Triclinic Ba2PbCaSe3S from first principles

Ba2PbCaSe3S was derived from Ba2SrCaSe4 (P2/m) by replacing 25% of the Se by S in an ordered pattern, then rearranging the S and Se atoms into a pattern of space group P1, then replacing Sr by Pb.

We optimised the atoms and lattice with plane-wave HSE06 in our DFT code. For comparison we relaxed it with r2SCAN (our DFT code) and the machine-learned potential PET-MAD-S 1.6.

Computing times, on virtual CPUs of a shared AMD EPYC server
Method | k-points | One run
HSE06 (our DFT code) | 4×5×4 | 3.2 min on 8 CPUs
r2SCAN (our DFT code) | 4×5×4 | 5.9 min on 2 CPUs
r2SCAN+rVV10 (VASP) | 4×5×4 | not given
MS1 (VASP) | 4×5×4 | not given
SCAN0 (VASP) | 2×3×2 | not given
PET-MAD-S 1.6 | n/a | under 1 s on 1 CPU
One run is the wall time to compute the 16-atom cell from scratch, at fixed geometry with those k-points, plus any analysis of its bands, orbitals and charges, which differs between methods.

Spin-orbit coupling is left out of the properties listed below, though the crystal holds Pb. The formation energy's elemental references include the S8 molecule.

Property | HSE06 | r2SCAN | PET-MAD-S 1.6
Band gap (eV) | 2.73 | 2.34 | n/a
Formation energy (eV/atom) | −1.823 | −1.925 | −1.948
Volume per atom (Å³) | 31.22 | 31.32 | 31.14
Bulk modulus (GPa) | n/a | n/a | 46

In HSE06 the gap is indirect. SCAN0 typically makes a semiconductor's gap 0.7 eV too wide. The hybrid SCAN0 in the program VASP disagrees on the band gap, giving 3.67 eV.

At 0 K, PET-MAD-S 1.6 finds no imaginary vibration at the zone centre.

The crystal is triclinic (P1). Its primitive cell in POSCAR format:
Ba2PbCaSe3S
1.0
0.0008 8.9045 0.0011
7.7381 -4.4515 0.0108
-5.1713 -0.0014 -7.2561
Ca S Se Pb Ba
2 2 6 2 4
Direct
0.9975 0.9827 0.4963
0.4904 0.9929 0.5009
0.7588 0.5122 0.2611
0.2448 0.9901 0.7287
0.2544 0.5117 0.266
0.24 0.4768 0.7281
0.7359 0.4742 0.7283
0.7412 0.9822 0.7235
0.2504 0.0013 0.2688
0.7531 0.006 0.2696
0.9947 0.4949 0.494
0.4973 0.4939 0.4983
0.9991 0.9922 0.9929
0.4978 0.0011 0.9983
0.4982 0.491 0.9999
0.9943 0.4928 0.9987